Relaxed structures: Ga4Al4NP7

In Ga4Al4NP7, every Ga atom was replaced by B or In. Each began in the structure of Ga4Al4NP7, and the atoms and the lattice relaxed within its symmetry.

Ga4Al4NP7 (Cm), relaxed in PBE+D3(BJ) (CP2K) (doubtful: the result may have an error that comes from the set-up or the analysis):
{"group": "Cm", "cell": {"a": 24.724, "b": 3.785, "c": 6.523, "beta": 94.88}, "sites": [["Al", "2a", 0.1309, 0, 0.4174], ["Al", "2a", 0.3718, 0.5, 0.6308], ["Al", "2a", 0.3743, 0, 0.1156], ["Al", "2a", 0.4975, 0, 0.4955], ["Ga", "2a", 0.0065, 0, 0.0037], ["Ga", "2a", 0.1313, 0.5, 0.8474], ["Ga", "2a", 0.2369, 0, 0.7448], ["Ga", "2a", 0.2508, 0.5, 0.2534], ["N", "2a", 0.1557, 0, 0.7084], ["P", "2a", 0.0347, 0, 0.3547], ["P", "2a", 0.0358, 0.5, 0.834], ["P", "2a", 0.1561, 0.5, 0.2215], ["P", "2a", 0.276, 0.5, 0.6039], ["P", "2a", 0.2792, 0, 0.0833], ["P", "2a", 0.4022, 0, 0.4665], ["P", "2a", 0.4102, 0.5, 0.9691]]}

B4Al4NP7 (Cm), unstable to distortion according to a learned potential, relaxed in PBE+D3(BJ) (CP2K) (doubtful: the result may have an error that comes from the set-up or the analysis):
{"group": "Cm", "cell": {"a": 22.884, "b": 3.419, "c": 5.92, "beta": 94.03}, "sites": [["Al", "2a", 0.1334, 0, 0.4257], ["Al", "2a", 0.3612, 0.5, 0.6591], ["Al", "2a", 0.3758, 0, 0.094], ["Al", "2a", 0.4952, 0, 0.5062], ["B", "2a", 0.0174, 0, 0.9968], ["B", "2a", 0.1334, 0.5, 0.8712], ["B", "2a", 0.2267, 0, 0.7463], ["B", "2a", 0.2486, 0.5, 0.2373], ["N", "2a", 0.158, 0, 0.7452], ["P", "2a", 0.0349, 0, 0.3209], ["P", "2a", 0.0467, 0.5, 0.86], ["P", "2a", 0.1641, 0.5, 0.1926], ["P", "2a", 0.2587, 0.5, 0.5921], ["P", "2a", 0.2716, 0, 0.0686], ["P", "2a", 0.3949, 0, 0.4675], ["P", "2a", 0.4294, 0.5, 0.9664]]}

In4Al4NP7 (Cm), relaxed in PBE+D3(BJ) (CP2K) (doubtful: the result may have an error that comes from the set-up or the analysis):
{"group": "Cm", "cell": {"a": 25.756, "b": 3.94, "c": 6.809, "beta": 95.36}, "sites": [["Al", "2a", 0.0023, 0.5, 0.502], ["Al", "2a", 0.1228, 0, 0.3736], ["Al", "2a", 0.1259, 0.5, 0.8792], ["Al", "2a", 0.3717, 0.5, 0.581], ["In", "2a", 0.2516, 0, 0.7496], ["In", "2a", 0.2584, 0.5, 0.2662], ["In", "2a", 0.3696, 0, 0.1579], ["In", "2a", 0.4969, 0.5, 0.9858], ["N", "2a", 0.3448, 0.5, 0.3084], ["P", "2a", 0.0949, 0.5, 0.5352], ["P", "2a", 0.0963, 0, 0.0299], ["P", "2a", 0.2143, 0, 0.402], ["P", "2a", 0.2173, 0.5, 0.9173], ["P", "2a", 0.3498, 0, 0.7641], ["P", "2a", 0.4655, 0.5, 0.6238], ["P", "2a", 0.4679, 0, 0.1741]]}

In4Al4NP7 (Cm), held on the lattice of Ga4Al4NP7, relaxed in PBE (VASP) (doubtful: the result may have an error that comes from the set-up or the analysis):
{"group": "Cm", "cell": {"a": 24.945, "b": 3.823, "c": 6.583, "beta": 94.91}, "sites": [["Al", "2a", 0.0034, 0.5, 0.503], ["Al", "2a", 0.1218, 0, 0.3733], ["Al", "2a", 0.126, 0.5, 0.8825], ["Al", "2a", 0.3716, 0.5, 0.5817], ["In", "2a", 0.2527, 0, 0.7485], ["In", "2a", 0.2588, 0.5, 0.2665], ["In", "2a", 0.369, 0, 0.1593], ["In", "2a", 0.4954, 0.5, 0.9811], ["N", "2a", 0.3451, 0.5, 0.3058], ["P", "2a", 0.095, 0, 0.0298], ["P", "2a", 0.0958, 0.5, 0.5386], ["P", "2a", 0.2136, 0, 0.4006], ["P", "2a", 0.2176, 0.5, 0.9179], ["P", "2a", 0.3516, 0, 0.7683], ["P", "2a", 0.4651, 0.5, 0.6187], ["P", "2a", 0.4676, 0, 0.1746]]}

In4Al4NP7 (Cm), held on the lattice of Ga4Al4NP7, relaxed in PBE+D3(BJ) (CP2K) (doubtful: the result may have an error that comes from the set-up or the analysis):
{"group": "Cm", "cell": {"a": 24.723, "b": 3.786, "c": 6.523, "beta": 94.89}, "sites": [["Al", "2a", 0.0039, 0.5, 0.5022], ["Al", "2a", 0.1209, 0, 0.3743], ["Al", "2a", 0.1262, 0.5, 0.885], ["Al", "2a", 0.3716, 0.5, 0.5827], ["In", "2a", 0.2531, 0, 0.7469], ["In", "2a", 0.2586, 0.5, 0.2671], ["In", "2a", 0.369, 0, 0.1603], ["In", "2a", 0.4951, 0.5, 0.9771], ["N", "2a", 0.3452, 0.5, 0.307], ["P", "2a", 0.0948, 0, 0.0307], ["P", "2a", 0.0961, 0.5, 0.5415], ["P", "2a", 0.2126, 0, 0.3998], ["P", "2a", 0.2176, 0.5, 0.9176], ["P", "2a", 0.3524, 0, 0.7696], ["P", "2a", 0.4649, 0.5, 0.6141], ["P", "2a", 0.4679, 0, 0.1741]]}
